Relaxed structures: Pb2SeTe

In Pb2SeTe, a fraction x of the Pb atoms was replaced by Sn. Every composition used one cell of 8 atoms with 4 of these sites, and the atoms and the lattice relaxed.

Pb2SeTe (I41/amd), relaxed in r2SCAN (VASP):
{"group": "I4_1/amd", "origin": 2, "cell": {"a": 6.378, "c": 12.692}, "sites": [["Pb", "8e", 0, 0.25, 0.1157], ["Se", "4a", 0, 0.25, 0.875], ["Te", "4b", 0, 0.25, 0.375]]}

Pb2SeTe (I41/amd), relaxed in PBEsol (GPAW):
{"group": "I4_1/amd", "origin": 2, "cell": {"a": 6.281, "c": 12.506}, "sites": [["Pb", "8e", 0, 0.25, 0.1162], ["Se", "4a", 0, 0.25, 0.875], ["Te", "4b", 0, 0.25, 0.375]]}

Pb2SeTe (I41/amd), relaxed in optB88-vdW (VASP):
{"group": "I4_1/amd", "origin": 2, "cell": {"a": 6.391, "c": 12.726}, "sites": [["Pb", "8e", 0, 0.25, 0.1159], ["Se", "4a", 0, 0.25, 0.875], ["Te", "4b", 0, 0.25, 0.375]]}

Pb2SeTe (I41/amd), relaxed in rSCAN (VASP):
{"group": "I4_1/amd", "origin": 2, "cell": {"a": 6.383, "c": 12.701}, "sites": [["Pb", "8e", 0, 0.25, 0.1156], ["Se", "4a", 0, 0.25, 0.875], ["Te", "4b", 0, 0.25, 0.375]]}

SnPb3Se2Te2 (Imm2), unstable to distortion according to a learned potential, relaxed in PBEsol (GPAW):
{"group": "Imm2", "cell": {"a": 6.235, "b": 6.254, "c": 12.433}, "sites": [["Pb", "2a", 0, 0, 0.2415], ["Pb", "2a", 0, 0, 0.7591], ["Pb", "2b", 0, 0.5, 0.508], ["Se", "2a", 0, 0, 0.9997], ["Se", "2b", 0, 0.5, 0.7548], ["Sn", "2b", 0, 0.5, 0.9902], ["Te", "2a", 0, 0, 0.4996], ["Te", "2b", 0, 0.5, 0.2472]]}

SnPbSeTe (I-4m2), unstable to distortion according to a learned potential, relaxed in r2SCAN (VASP):
{"group": "I-4m2", "cell": {"a": 6.303, "c": 12.534}, "sites": [["Pb", "4e", 0, 0, 0.2407], ["Se", "2a", 0, 0, 0], ["Se", "2c", 0, 0.5, 0.25], ["Sn", "4f", 0, 0.5, 0.0092], ["Te", "2b", 0, 0, 0.5], ["Te", "2d", 0, 0.5, 0.75]]}

SnPbSeTe (I-4m2), unstable to distortion according to a learned potential, relaxed in optB88-vdW (VASP):
{"group": "I-4m2", "cell": {"a": 6.327, "c": 12.594}, "sites": [["Pb", "4e", 0, 0, 0.2409], ["Se", "2a", 0, 0, 0], ["Se", "2c", 0, 0.5, 0.25], ["Sn", "4f", 0, 0.5, 0.0091], ["Te", "2b", 0, 0, 0.5], ["Te", "2d", 0, 0.5, 0.75]]}

SnPbSeTe (I-4m2), unstable to distortion according to a learned potential, relaxed in rSCAN (VASP):
{"group": "I-4m2", "cell": {"a": 6.309, "c": 12.547}, "sites": [["Pb", "4e", 0, 0, 0.2406], ["Se", "2a", 0, 0, 0], ["Se", "2c", 0, 0.5, 0.25], ["Sn", "4f", 0, 0.5, 0.0092], ["Te", "2b", 0, 0, 0.5], ["Te", "2d", 0, 0.5, 0.75]]}

Sn3PbSe2Te2 (Imm2), unstable to distortion according to a learned potential, relaxed in PBEsol (GPAW):
{"group": "Imm2", "cell": {"a": 6.157, "b": 6.177, "c": 12.284}, "sites": [["Pb", "2a", 0, 0, 0.2402], ["Se", "2a", 0, 0, 0.9966], ["Se", "2b", 0, 0.5, 0.7528], ["Sn", "2a", 0, 0, 0.7585], ["Sn", "2b", 0, 0.5, 0.5062], ["Sn", "2b", 0, 0.5, 0.9886], ["Te", "2a", 0, 0, 0.504], ["Te", "2b", 0, 0.5, 0.2531]]}

Sn2SeTe (I41/amd), unstable to distortion according to a learned potential, relaxed in r2SCAN (VASP):
{"group": "I4_1/amd", "origin": 2, "cell": {"a": 6.217, "c": 12.363}, "sites": [["Se", "4a", 0, 0.25, 0.875], ["Sn", "8e", 0, 0.25, 0.1159], ["Te", "4b", 0, 0.25, 0.375]]}

Sn2SeTe (I41/amd), unstable to distortion according to a learned potential, relaxed in PBEsol (GPAW):
{"group": "I4_1/amd", "origin": 2, "cell": {"a": 6.128, "c": 12.199}, "sites": [["Se", "4a", 0, 0.25, 0.875], ["Sn", "8e", 0, 0.25, 0.1163], ["Te", "4b", 0, 0.25, 0.375]]}

Sn2SeTe (I41/amd), unstable to distortion according to a learned potential, relaxed in rSCAN (VASP):
{"group": "I4_1/amd", "origin": 2, "cell": {"a": 6.223, "c": 12.378}, "sites": [["Se", "4a", 0, 0.25, 0.875], ["Sn", "8e", 0, 0.25, 0.1157], ["Te", "4b", 0, 0.25, 0.375]]}
